Magnetic moments of Gd2NiIn8 (P4/mmm)

The starting structure is that of Er2CoGa8 (P4/mmm), with Er replaced by Gd, Co replaced by Ni, and Ga replaced by In.

Method
VASP relaxed the atoms and the lattice in PBE+U, with PBE PAW potentials (Ni_pv, In_d, Gd), a 520 eV cutoff, Gaussian smearing of 0.1 eV, U = 6 eV on Gd f and 6×6×2 k-points along the computed cell's own vectors. The spins are collinear and spin–orbit coupling is left out, so no moment has an orbital part. An atom's moment is the part within a sphere round it, so the atoms' moments needn't add up to the cell's. In a test, a search of spin orders like the one below ended with antiparallel spins for three in four known antiferromagnets, and with parallel ones for seven in eight ferromagnets.

Computing times, on virtual CPUs of a shared server
Method | k-points | Work | Runs | Total CPU time
PBE+U (VASP) | 6×6×2 | 1 cell of 11 atoms, relaxed | 5 | 44 h
A total includes any relaxation, mostly from another method's geometry, and further runs for band edges, spin states, other properties or references, whose cells and meshes can differ.

The PBE+U formation energy is against the pure elements, each relaxed by the same method, and has no fitted corrections. In a test on known compounds, such values lay typically 0.05 eV per atom from measured enthalpies, and over 0.18 in one case of ten. It doesn't show whether the crystal is stable against other compounds.

Structure
The crystal is tetragonal (P4/mmm). Its 11-atom cell in POSCAR format:
Gd2NiIn8
1.0
4.6503 0 0
0 4.6503 0
0 0 12.1838
Ni In Gd
1 8 2
Direct
0.5 0.5 0
0 0.5 0.1203
0.5 0 0.1203
0 0 0.3072
0 0.5 0.5
0.5 0 0.5
0 0 0.6928
0 0.5 0.8797
0.5 0 0.8797
0.5 0.5 0.3071
0.5 0.5 0.6929

Spin moments in μB, in the same order of atoms:
PBE+U: 0.01 −0.01 −0.01 −0.01 −0.01 −0.01 −0.01 −0.01 −0.01 6.94 6.94

Results
Net spin moment of the 11-atom cell: PBE+U gives 14.39 μB
Formation energy: PBE+U gives −0.339 eV/atom
Volume: PBE+U gives 23.95 Å³ per atom

In PBE+U the state given has parallel spins, and no gap or one of under 0.1 eV. Its spins started with sizes of 1.5 μB on Ni and 7 μB on Gd. The crystal was first relaxed from a start with the spin of Gd opposed to those of the 3d metals, and two other patterns of signs were then tried at that geometry. The first state is the one given. The nearest other had antiparallel spins that cancel, and lay 1 meV per atom of Gd above it. So small a difference leaves the true order open. The relaxation kept the symmetry of the atoms and their starting spins. Any distortions of under 0.02 Å were then averaged out.